Relaxed structures: InGa4BP6

In InGa4BP6, one P atom in 24 (site 5 of 6) was replaced by Ge or Sn. All runs used one cell of 48 atoms, in which the atoms and the lattice relaxed.

Ge substituting for P (site 5 of 6) in InGa4BP6 (P3m1), 1 in 24, relaxed in r2SCAN:
{"group": "P3m1", "cell": {"a": 7.617, "c": 18.92}, "sites": [["B", "1b", "1/3", "2/3", 0.9964], ["B", "3d", 0.3355, 0.1678, 0.998], ["Ga", "1a", 0, 0, 0.3275], ["Ga", "1a", 0, 0, 0.8517], ["Ga", "1b", "1/3", "2/3", 0.4924], ["Ga", "1c", "2/3", "1/3", 0.1559], ["Ga", "3d", 0.1687, 0.3373, 0.1539], ["Ga", "3d", 0.3356, 0.1678, 0.4934], ["Ga", "3d", 0.5001, 0.0001, 0.851], ["Ga", "3d", 0.5003, 0.0006, 0.3249], ["Ge", "1a", 0, 0, 0.2017], ["In", "1c", "2/3", "1/3", 0.6711], ["In", "3d", 0.1665, 0.3331, 0.6698], ["P", "1a", 0, 0, 0.7282], ["P", "1b", "1/3", "2/3", 0.3677], ["P", "1b", "1/3", "2/3", 0.8935], ["P", "1c", "2/3", "1/3", 0.0308], ["P", "1c", "2/3", "1/3", 0.538], ["P", "3d", 0.0003, 0.5002, 0.1997], ["P", "3d", 0.0007, 0.5004, 0.728], ["P", "3d", 0.1666, 0.3333, 0.5359], ["P", "3d", 0.1687, 0.3374, 0.0298], ["P", "3d", 0.3339, 0.1669, 0.8947], ["P", "3d", 0.3349, 0.1674, 0.3695]]}

Ge substituting for P (site 5 of 6) in InGa4BP6 (P3m1), 1 in 24, relaxed in PBEsol:
{"group": "P3m1", "cell": {"a": 7.582, "c": 18.88}, "sites": [["B", "1b", "1/3", "2/3", 0.9968], ["B", "3d", 0.3351, 0.1676, 0.9986], ["Ga", "1a", 0, 0, 0.3276], ["Ga", "1a", 0, 0, 0.8519], ["Ga", "1b", "1/3", "2/3", 0.4923], ["Ga", "1c", "2/3", "1/3", 0.1555], ["Ga", "3d", 0.1685, 0.337, 0.1534], ["Ga", "3d", 0.336, 0.168, 0.4933], ["Ga", "3d", 0.5, 0.0001, 0.8513], ["Ga", "3d", 0.5003, 0.0006, 0.3244], ["Ge", "1a", 0, 0, 0.2017], ["In", "1c", "2/3", "1/3", 0.6711], ["In", "3d", 0.1665, 0.333, 0.6694], ["P", "1a", 0, 0, 0.7284], ["P", "1b", "1/3", "2/3", 0.3676], ["P", "1b", "1/3", "2/3", 0.894], ["P", "1c", "2/3", "1/3", 0.0303], ["P", "1c", "2/3", "1/3", 0.5385], ["P", "3d", 0.0005, 0.5003, 0.1994], ["P", "3d", 0.001, 0.5005, 0.7282], ["P", "3d", 0.1666, 0.3332, 0.536], ["P", "3d", 0.1686, 0.3371, 0.0291], ["P", "3d", 0.3339, 0.1669, 0.8952], ["P", "3d", 0.3351, 0.1675, 0.3695]]}

Ge substituting for P (site 5 of 6) in InGa4BP6 (P3m1), 1 in 24, relaxed in r2SCAN+rVV10:
{"group": "P3m1", "cell": {"a": 7.592, "c": 18.879}, "sites": [["B", "1b", "1/3", "2/3", 0.9965], ["B", "3d", 0.3353, 0.1677, 0.9982], ["Ga", "1a", 0, 0, 0.3276], ["Ga", "1a", 0, 0, 0.8516], ["Ga", "1b", "1/3", "2/3", 0.4923], ["Ga", "1c", "2/3", "1/3", 0.1559], ["Ga", "3d", 0.1686, 0.3372, 0.1538], ["Ga", "3d", 0.3357, 0.1678, 0.4933], ["Ga", "3d", 0.5001, 0.0001, 0.851], ["Ga", "3d", 0.5003, 0.0006, 0.3247], ["Ge", "1a", 0, 0, 0.2018], ["In", "1c", "2/3", "1/3", 0.671], ["In", "3d", 0.1665, 0.3331, 0.6695], ["P", "1a", 0, 0, 0.7282], ["P", "1b", "1/3", "2/3", 0.3677], ["P", "1b", "1/3", "2/3", 0.8936], ["P", "1c", "2/3", "1/3", 0.0309], ["P", "1c", "2/3", "1/3", 0.538], ["P", "3d", 0.0003, 0.5002, 0.1997], ["P", "3d", 0.0008, 0.5004, 0.7281], ["P", "3d", 0.1666, 0.3333, 0.5359], ["P", "3d", 0.1686, 0.3372, 0.0298], ["P", "3d", 0.3339, 0.1669, 0.8947], ["P", "3d", 0.3349, 0.1675, 0.3695]]}

Sn substituting for P (site 5 of 6) in InGa4BP6 (P3m1), 1 in 24, relaxed in r2SCAN:
{"group": "P3m1", "cell": {"a": 7.643, "c": 18.996}, "sites": [["B", "1b", "1/3", "2/3", 0.9935], ["B", "3d", 0.3387, 0.1694, 0.9967], ["Ga", "1a", 0, 0, 0.3363], ["Ga", "1a", 0, 0, 0.8514], ["Ga", "1b", "1/3", "2/3", 0.4933], ["Ga", "1c", "2/3", "1/3", 0.1549], ["Ga", "3d", 0, 0.5, 0.3257], ["Ga", "3d", 0.1763, 0.3526, 0.1506], ["Ga", "3d", 0.3378, 0.1689, 0.4953], ["Ga", "3d", 0.5, 0.0001, 0.85], ["In", "1c", "2/3", "1/3", 0.6728], ["In", "3d", 0.1664, 0.3328, 0.6702], ["P", "1a", 0, 0, 0.7281], ["P", "1b", "1/3", "2/3", 0.3683], ["P", "1b", "1/3", "2/3", 0.8914], ["P", "1c", "2/3", "1/3", 0.0299], ["P", "1c", "2/3", "1/3", 0.5405], ["P", "3d", 0.0014, 0.5007, 0.7276], ["P", "3d", 0.1666, 0.3333, 0.5365], ["P", "3d", 0.1709, 0.3418, 0.0276], ["P", "3d", 0.3345, 0.1672, 0.8937], ["P", "3d", 0.3383, 0.1691, 0.3718], ["P", "3d", 0.5003, 0.0007, 0.1999], ["Sn", "1a", 0, 0, 0.2034]]}

Sn substituting for P (site 5 of 6) in InGa4BP6 (P3m1), 1 in 24, relaxed in PBEsol:
{"group": "P3m1", "cell": {"a": 7.607, "c": 18.952}, "sites": [["B", "1b", "1/3", "2/3", 0.9939], ["B", "3d", 0.3376, 0.1688, 0.9972], ["Ga", "1a", 0, 0, 0.3367], ["Ga", "1a", 0, 0, 0.8514], ["Ga", "1b", "1/3", "2/3", 0.4932], ["Ga", "1c", "2/3", "1/3", 0.1544], ["Ga", "3d", 0.0001, 0.5001, 0.3252], ["Ga", "3d", 0.176, 0.352, 0.1501], ["Ga", "3d", 0.3384, 0.1692, 0.4954], ["Ga", "3d", 0.5001, 0.0001, 0.8502], ["In", "1c", "2/3", "1/3", 0.6731], ["In", "3d", 0.1664, 0.3327, 0.6699], ["P", "1a", 0, 0, 0.7281], ["P", "1b", "1/3", "2/3", 0.3683], ["P", "1b", "1/3", "2/3", 0.8918], ["P", "1c", "2/3", "1/3", 0.0293], ["P", "1c", "2/3", "1/3", 0.5412], ["P", "3d", 0.0019, 0.5009, 0.7278], ["P", "3d", 0.1666, 0.3332, 0.5366], ["P", "3d", 0.1704, 0.3408, 0.0269], ["P", "3d", 0.3343, 0.1672, 0.8942], ["P", "3d", 0.3389, 0.1694, 0.3719], ["P", "3d", 0.5004, 0.0007, 0.1996], ["Sn", "1a", 0, 0, 0.2038]]}

Sn substituting for P (site 5 of 6) in InGa4BP6 (P3m1), 1 in 24, relaxed in r2SCAN+rVV10:
{"group": "P3m1", "cell": {"a": 7.617, "c": 18.952}, "sites": [["B", "1b", "1/3", "2/3", 0.9936], ["B", "3d", 0.338, 0.169, 0.9969], ["Ga", "1a", 0, 0, 0.3363], ["Ga", "1a", 0, 0, 0.8513], ["Ga", "1b", "1/3", "2/3", 0.4931], ["Ga", "1c", "2/3", "1/3", 0.1549], ["Ga", "3d", 0, 0.5, 0.3255], ["Ga", "3d", 0.1762, 0.3523, 0.1506], ["Ga", "3d", 0.338, 0.169, 0.4953], ["Ga", "3d", 0.5001, 0.0001, 0.85], ["In", "1c", "2/3", "1/3", 0.6727], ["In", "3d", 0.1664, 0.3328, 0.6699], ["P", "1a", 0, 0, 0.7281], ["P", "1b", "1/3", "2/3", 0.3683], ["P", "1b", "1/3", "2/3", 0.8914], ["P", "1c", "2/3", "1/3", 0.0299], ["P", "1c", "2/3", "1/3", 0.5406], ["P", "3d", 0.0016, 0.5008, 0.7277], ["P", "3d", 0.1667, 0.3333, 0.5364], ["P", "3d", 0.1706, 0.3412, 0.0276], ["P", "3d", 0.3344, 0.1672, 0.8938], ["P", "3d", 0.3385, 0.1692, 0.3718], ["P", "3d", 0.5004, 0.0007, 0.1999], ["Sn", "1a", 0, 0, 0.2035]]}
